Relaxed structures: TaWMo

In TaWMo, every Ta atom was replaced by Al or Nb. Each began in the structure of TaWMo, and the atoms and the lattice relaxed within its symmetry.

TaWMo (I4mm), relaxed in PBEsol (VASP):
{"group": "I4mm", "cell": {"a": 3.175, "c": 9.596}, "sites": [["Mo", "2a", 0, 0, 0.9968], ["Ta", "2a", 0, 0, 0.6657], ["W", "2a", 0, 0, 0.3374]]}

NbWMo (I4mm), relaxed in PBEsol (VASP):
{"group": "I4mm", "cell": {"a": 3.175, "c": 9.585}, "sites": [["Mo", "2a", 0, 0, 0.9971], ["Nb", "2a", 0, 0, 0.6657], ["W", "2a", 0, 0, 0.3372]]}
